Mo3NbN4 (Pm-3m)

Mo3NbN4 was derived from Ti3NbN4 (Pm-3m; itself made from TiN by substitution) by replacing Ti by Mo.

Method
The geometry is from PBE (VASP, 520 eV cutoff) under symmetry constraints. Values from the machine-learned potential SevenNet-l3i5 follow a separate relaxation.

Computing times, on virtual CPUs of a shared server
Method | k-points | One run
PBE (VASP) | 8×8×8 | not given
r2SCAN (Quantum ESPRESSO) | 8×8×8 | 4.2 min on 8 CPUs
SevenNet-l3i5 | n/a | 1 s on 1 CPU
One run is the wall time to compute the 8-atom cell from scratch, at fixed geometry with those k-points, plus any analysis of its bands, orbitals and charges, which differs between methods.

A machine-learned potential finds that this structure, once disturbed, distorts and gains at least 188 meV per atom. The density of states is a broadened average over interpolated bands, and can be 20% or more from the value at the Fermi level itself.

Structure
data_Mo3NbN4
_symmetry_space_group_name_H-M 'Pm-3m'
_symmetry_Int_Tables_number 221
_cell_length_a 4.357
_cell_length_b 4.357
_cell_length_c 4.357
_cell_angle_alpha 90
_cell_angle_beta 90
_cell_angle_gamma 90
loop_
_atom_site_label
_atom_site_fract_x
_atom_site_fract_y
_atom_site_fract_z
N1 0 0 0.5
N2 0.5 0.5 0.5
Mo1 0 0.5 0.5
Nb1 0 0 0

Properties
Property | PBE | SevenNet-l3i5
Formation energy (eV/atom) | −0.297 | −0.315
Volume per atom (Å³) | 10.34 | 10.47
Density of states at E_F (states/eV per atom) | 0.59 | n/a
Highest phonon at Γ (cm⁻¹) | 384 | 245

It has no band gap in PBE, and the states at the Fermi level are mainly Mo d. With 11×11×11 k-points in place of 8×8×8, PBE gives a density of states at E_F of 0.74 states/eV per atom. Local-orbital WC in the program SIESTA disagrees on the formation energy, giving −0.665 eV/atom.

Stability
At 0 K, PBE finds it unstable, with imaginary vibration at the zone centre (down to 335i cm⁻¹).